Relaxed structures: InGaNSb

Films of InGaNSb with (100) faces were cut to different thicknesses. Each has the bulk's composition, and bare surfaces. Indices refer to the conventional cell of the ordered crystal (Pmn21). The in-plane lattice was held at the bulk's, and all atoms relaxed.

InGaNSb (Pmn21), relaxed in r2SCAN:
{"group": "Pmn2_1", "cell": {"a": 3.878, "b": 6.824, "c": 6.413}, "sites": [["Ga", "2a", 0, 0.1515, 0.9551], ["In", "2a", 0, 0.4566, 0.5459], ["N", "2a", 0, 0.4293, 0.8959], ["Sb", "2a", 0, 0.0829, 0.353]]}

InGaNSb (Pmn21), relaxed in PBEsol:
{"group": "Pmn2_1", "cell": {"a": 3.819, "b": 6.881, "c": 6.37}, "sites": [["Ga", "2a", 0, 0.155, 0.9538], ["In", "2a", 0, 0.4582, 0.5465], ["N", "2a", 0, 0.4304, 0.8954], ["Sb", "2a", 0, 0.0859, 0.3542]]}

InGaNSb (Pmn21), relaxed in r2SCAN+SOC:
{"group": "Pmn2_1", "cell": {"a": 3.874, "b": 6.828, "c": 6.413}, "sites": [["Ga", "2a", 0, 0.1516, 0.9552], ["In", "2a", 0, 0.4567, 0.5459], ["N", "2a", 0, 0.4292, 0.8958], ["Sb", "2a", 0, 0.0831, 0.3532]]}

The (100) surface of InGaNSb (Pmn21), 5.7 Å film, relaxed in r2SCAN:
12
Lattice="6.8254 0 0 0 6.4141 0 0 0 16.825" pbc="T T F"
Sb 6.396 5.516 5.989
Ga 5.596 3.151 6.641
N 3.916 2.407 6.727
In 4.002 0.322 6.858
Sb 0.498 2.209 8.412
In 2.979 3.428 8.412
N 2.789 5.672 8.412
Ga 0.812 5.989 8.412
In 4.002 0.322 9.967
N 3.916 2.407 10.098
Ga 5.596 3.151 10.184
Sb 6.396 5.516 10.836

The (100) surface of InGaNSb (Pmn21), 5.7 Å film, relaxed in PBEsol:
12
Lattice="6.8808 0 0 0 6.3707 0 0 0 16.825" pbc="T T F"
Sb 6.445 5.495 6.01
N 3.943 2.397 6.722
Ga 5.637 3.131 6.657
In 4.047 0.316 6.881
Sb 0.505 2.193 8.412
In 3.003 3.397 8.412
N 2.806 5.626 8.412
Ga 0.821 5.923 8.412
In 4.047 0.316 9.944
N 3.943 2.397 10.103
Ga 5.637 3.131 10.168
Sb 6.445 5.495 10.815

The (100) surface of InGaNSb (Pmn21), 5.7 Å film, relaxed in r2SCAN+SOC:
12
Lattice="6.828 0 0 0 6.4127 0 0 0 16.825" pbc="T T F"
Sb 6.398 5.515 5.99
Ga 5.598 3.15 6.641
N 3.918 2.406 6.729
In 4.003 0.321 6.858
Sb 0.499 2.21 8.412
In 2.981 3.427 8.412
N 2.791 5.671 8.412
Ga 0.814 5.989 8.412
In 4.003 0.321 9.967
N 3.918 2.406 10.096
Ga 5.598 3.15 10.184
Sb 6.398 5.515 10.835

The (100) surface of InGaNSb (Pmn21), 7.6 Å film, relaxed in r2SCAN:
16
Lattice="6.8254 0 0 0 6.4141 0 0 0 18.7375" pbc="T T F"
Sb 6.483 5.524 5.776
Ga 5.807 3.227 6.761
In 4.267 0.301 7.029
N 4.175 2.393 6.956
Ga 0.989 6.056 8.082
N 2.889 5.678 8.351
Sb 0.622 2.225 8.54
In 3.146 3.461 8.468
Sb 6.204 5.432 10.197
In 3.679 0.254 10.269
N 3.936 2.47 10.386
Ga 5.836 2.849 10.655
In 2.558 3.508 11.708
N 2.65 5.6 11.781
Ga 1.018 0.02 11.976
Sb 0.343 2.317 12.962

The (100) surface of InGaNSb (Pmn21), 7.6 Å film, relaxed in PBEsol:
16
Lattice="6.8808 0 0 0 6.3707 0 0 0 18.7375" pbc="T T F"
Sb 6.551 5.493 5.778
Ga 5.895 3.217 6.828
N 4.254 2.377 6.987
In 4.368 0.289 7.09
Ga 1.028 6.015 8.05
N 2.922 5.634 8.344
In 3.196 3.435 8.477
Sb 0.653 2.209 8.613
Sb 6.227 5.394 10.125
In 3.685 0.25 10.261
N 3.959 2.449 10.394
Ga 5.853 2.829 10.688
In 2.512 3.475 11.647
N 2.627 5.562 11.75
Ga 0.986 0.032 11.909
Sb 0.329 2.307 12.96

The (100) surface of InGaNSb (Pmn21), 7.6 Å film, relaxed in r2SCAN+SOC:
16
Lattice="6.828 0 0 0 6.4127 0 0 0 18.7375" pbc="T T F"
Sb 6.484 5.523 5.778
Ga 5.808 3.225 6.761
In 4.268 0.3 7.03
N 4.176 2.392 6.957
Ga 0.99 6.055 8.084
N 2.89 5.676 8.352
Sb 0.622 2.225 8.539
In 3.147 3.46 8.469
Sb 6.206 5.431 10.199
In 3.681 0.254 10.269
N 3.938 2.47 10.385
Ga 5.838 2.849 10.654
In 2.56 3.507 11.708
N 2.652 5.598 11.78
Ga 1.02 0.019 11.976
Sb 0.344 2.317 12.959

The (100) surface of InGaNSb (Pmn21), 9.6 Å film, relaxed in r2SCAN:
20
Lattice="6.8254 0 0 0 6.4141 0 0 0 20.65" pbc="T T F"
Sb 6.362 5.567 5.836
Ga 5.618 3.231 6.625
N 3.998 2.418 6.925
In 4.142 0.337 7.091
Ga 0.875 6.038 8.168
Sb 0.544 2.232 8.272
In 3.031 3.457 8.522
N 2.797 5.686 8.472
In 3.567 0.259 10.325
N 3.89 2.474 10.325
Ga 5.798 2.838 10.325
Sb 6.213 5.449 10.325
In 3.031 3.457 12.128
N 2.797 5.686 12.178
Sb 0.544 2.232 12.378
Ga 0.875 6.038 12.481
In 4.142 0.337 13.559
N 3.998 2.418 13.725
Ga 5.618 3.231 14.025
Sb 6.362 5.567 14.814

The (100) surface of InGaNSb (Pmn21), 9.6 Å film, relaxed in PBEsol:
20
Lattice="6.8808 0 0 0 6.3707 0 0 0 20.65" pbc="T T F"
Sb 6.416 5.55 5.874
Ga 5.663 3.216 6.66
N 4.031 2.404 6.941
In 4.206 0.333 7.152
Ga 0.885 5.978 8.184
Sb 0.551 2.218 8.293
In 3.052 3.43 8.532
N 2.814 5.642 8.483
In 3.578 0.256 10.325
N 3.915 2.456 10.325
Ga 5.828 2.809 10.325
Sb 6.248 5.423 10.325
In 3.052 3.43 12.118
N 2.814 5.642 12.167
Sb 0.551 2.218 12.357
Ga 0.885 5.978 12.465
In 4.206 0.333 13.498
N 4.031 2.404 13.709
Ga 5.663 3.216 13.99
Sb 6.416 5.55 14.776

The (100) surface of InGaNSb (Pmn21), 9.6 Å film, relaxed in r2SCAN+SOC:
20
Lattice="6.828 0 0 0 6.4127 0 0 0 20.65" pbc="T T F"
Sb 6.364 5.566 5.838
Ga 5.62 3.229 6.626
N 4 2.416 6.926
In 4.143 0.336 7.092
Ga 0.876 6.037 8.17
Sb 0.545 2.232 8.273
In 3.031 3.456 8.522
N 2.798 5.685 8.473
In 3.57 0.259 10.325
N 3.891 2.474 10.325
Ga 5.8 2.839 10.325
Sb 6.216 5.449 10.325
In 3.031 3.456 12.128
N 2.798 5.685 12.177
Sb 0.545 2.232 12.377
Ga 0.876 6.037 12.48
In 4.143 0.336 13.558
N 4 2.416 13.724
Ga 5.62 3.229 14.024
Sb 6.364 5.566 14.812

The (100) surface of InGaNSb (Pmn21), 11.5 Å film, relaxed in r2SCAN:
24
Lattice="6.8254 0 0 0 6.4141 0 0 0 22.5625" pbc="T T F"
Sb 6.459 5.568 5.74
Ga 5.755 3.263 6.669
N 4.159 2.421 7.03
In 4.301 0.334 7.126
Ga 1.019 6.052 8.04
Sb 0.668 2.231 8.316
N 2.909 5.697 8.465
In 3.144 3.472 8.582
Sb 6.273 5.459 10.118
In 3.675 0.256 10.368
N 3.989 2.477 10.429
Ga 5.902 2.859 10.354
N 2.836 5.684 12.133
In 3.151 3.463 12.195
Ga 0.924 6.066 12.208
Sb 0.553 2.251 12.445
In 3.682 0.265 13.98
N 3.916 2.49 14.097
Sb 6.158 5.438 14.246
Ga 5.806 2.845 14.523
In 2.524 3.541 15.437
N 2.666 5.628 15.533
Ga 1.071 0.056 15.894
Sb 0.367 2.361 16.822

The (100) surface of InGaNSb (Pmn21), 11.5 Å film, relaxed in PBEsol:
24
Lattice="6.8808 0 0 0 6.3707 0 0 0 22.5625" pbc="T T F"
Sb 6.541 5.541 5.769
Ga 5.842 3.248 6.735
N 4.235 2.403 7.071
In 4.412 0.321 7.206
Ga 1.067 5.996 8.035
Sb 0.706 2.213 8.376
N 2.954 5.652 8.479
In 3.198 3.446 8.605
Sb 6.315 5.439 10.087
In 3.696 0.259 10.373
N 4.036 2.46 10.445
Ga 5.954 2.838 10.384
N 2.845 5.645 12.118
In 3.184 3.445 12.19
Ga 0.927 6.023 12.179
Sb 0.565 2.254 12.476
In 3.683 0.26 13.957
N 3.927 2.467 14.083
Sb 6.175 5.399 14.186
Ga 5.814 2.811 14.527
In 2.469 3.507 15.357
N 2.645 5.588 15.491
Ga 1.039 0.063 15.828
Sb 0.34 2.356 16.794

The (100) surface of InGaNSb (Pmn21), 11.5 Å film, relaxed in r2SCAN+SOC:
24
Lattice="6.828 0 0 0 6.4127 0 0 0 22.5625" pbc="T T F"
Sb 6.457 5.567 5.745
Ga 5.751 3.262 6.669
N 4.155 2.42 7.03
In 4.297 0.333 7.127
Ga 1.017 6.05 8.044
Sb 0.665 2.232 8.313
N 2.907 5.695 8.468
In 3.141 3.471 8.583
Sb 6.273 5.458 10.123
In 3.675 0.256 10.368
N 3.989 2.476 10.428
Ga 5.902 2.859 10.352
N 2.839 5.682 12.134
In 3.153 3.462 12.194
Ga 0.926 6.065 12.211
Sb 0.555 2.252 12.44
In 3.687 0.265 13.979
N 3.921 2.489 14.095
Sb 6.163 5.438 14.249
Ga 5.811 2.844 14.518
In 2.531 3.539 15.435
N 2.673 5.627 15.532
Ga 1.077 0.055 15.894
Sb 0.371 2.361 16.817
